Computed properties of TaNb3SbAsP2 (Pm)

TaNb3SbAsP2 was built from TaNb3As2P2 (Cm; itself made from NbP by substitution) by making a 2 + 2 superlattice of As and Sb (100) planes (on the ordered crystal's own axes).

How was it computed?
We optimised the atoms and lattice with plane-wave PBEsol in VASP, keeping the symmetry. For comparison we relaxed it with the machine-learned potential SevenNet-l3i5.

Computing times, on virtual CPUs of a shared server
Method | k-points | One run
PBEsol (VASP) | 10×5×3 | 2.4 min on 12 CPUs
SevenNet-l3i5 | n/a | under 1 s on 1 CPU
One run is the wall time to compute the 16-atom cell from scratch, at fixed geometry with those k-points, plus any analysis of its bands, orbitals and charges, which differs between methods.

The density of states is a broadened average over interpolated bands, and can be 20% or more from the value at the Fermi level itself. The formation energy's elemental references include orthorhombic P.

Where are the atoms?
The crystal is monoclinic (Pm). Its primitive cell in extended XYZ format, in Å:
16
Lattice="3.413 0 0 0 6.9481 -0.0094 0 3.4516 11.5687" pbc="T T T"
P 1.707 5.219 4.719
P 0 3.493 10.537
P 0 1.719 1.927
P 1.707 6.898 7.768
Sb 0 5.204 1.878
Sb 1.707 1.723 5.032
As 1.707 3.481 7.761
As 0 6.907 10.622
Nb 0 3.691 5.81
Nb 1.707 8.756 11.344
Nb 1.707 3.351 2.888
Nb 0 8.633 8.653
Nb 1.707 7.046 2.885
Nb 0 5.222 8.693
Ta 1.707 1.661 -0.002
Ta 0 6.712 5.887

What does the calculation predict?
Property | PBEsol | SevenNet-l3i5
Formation energy (eV/atom) | −0.706 | −0.669
Volume per atom (Å³) | 17.15 | 17.90
Bulk modulus (GPa) | n/a | 172
Density of states within 0.4 eV of E_F (states/eV per atom) | 0.30 | n/a

It has no band gap in PBEsol, and the states at the Fermi level are mainly Nb d.

What is known of its stability?
At 0 K, SevenNet-l3i5 finds no imaginary vibration in a supercell of 64 atoms.